Relaxed structures: CdAl2Te4

In CdAl2Te4, one Cd atom in 5 was replaced by Ag, Sb or Hg. All runs used one cell of 35 atoms, in which the atoms and the lattice relaxed.

Ag substituting for Cd in CdAl2Te4 (I-4), 1 in 5, relaxed in LDA (VASP):
{"group": "I-4", "cell": {"a": 13.496, "c": 11.71}, "sites": [["Ag", "2a", 0, 0, 0], ["Al", "2b", 0, 0, 0.5], ["Al", "2d", 0, 0.5, 0.75], ["Al", "8g", 0.098, 0.1998, 0.2483], ["Al", "8g", 0.1003, 0.7014, 0.0008], ["Cd", "8g", 0.1, 0.7006, 0.5002], ["Te", "8g", 0.037, 0.8542, 0.6407], ["Te", "8g", 0.0464, 0.3366, 0.8601], ["Te", "8g", 0.0536, 0.363, 0.3601], ["Te", "8g", 0.062, 0.8497, 0.1358], ["Te", "8g", 0.2368, 0.2533, 0.6411]]}

Sb substituting for Cd in CdAl2Te4 (I-4), 1 in 5, spin-polarized, relaxed in LDA (VASP):
{"group": "I-4", "cell": {"a": 13.879, "c": 11.415}, "sites": [["Al", "2b", 0, 0, 0.5], ["Al", "2d", 0, 0.5, 0.75], ["Al", "8g", 0.0968, 0.2022, 0.2481], ["Al", "8g", 0.1013, 0.6891, 0.9952], ["Cd", "8g", 0.1044, 0.705, 0.505], ["Sb", "2a", 0, 0, 0], ["Te", "8g", 0.0409, 0.8584, 0.6444], ["Te", "8g", 0.0465, 0.3402, 0.8578], ["Te", "8g", 0.0466, 0.3583, 0.3633], ["Te", "8g", 0.0672, 0.8304, 0.1383], ["Te", "8g", 0.2396, 0.2552, 0.6425]]}

Hg substituting for Cd in CdAl2Te4 (I-4), 1 in 5, relaxed in LDA (VASP):
{"group": "I-4", "cell": {"a": 13.564, "c": 11.729}, "sites": [["Al", "2b", 0, 0, 0.5], ["Al", "2d", 0, 0.5, 0.75], ["Al", "8g", 0.0995, 0.1999, 0.2499], ["Al", "8g", 0.0999, 0.7, 0.0001], ["Cd", "8g", 0.1, 0.7, 0.5003], ["Hg", "2a", 0, 0, 0], ["Te", "8g", 0.0378, 0.8543, 0.6397], ["Te", "8g", 0.0458, 0.3377, 0.8603], ["Te", "8g", 0.054, 0.3622, 0.3605], ["Te", "8g", 0.0633, 0.8457, 0.1404], ["Te", "8g", 0.2383, 0.2543, 0.6395]]}
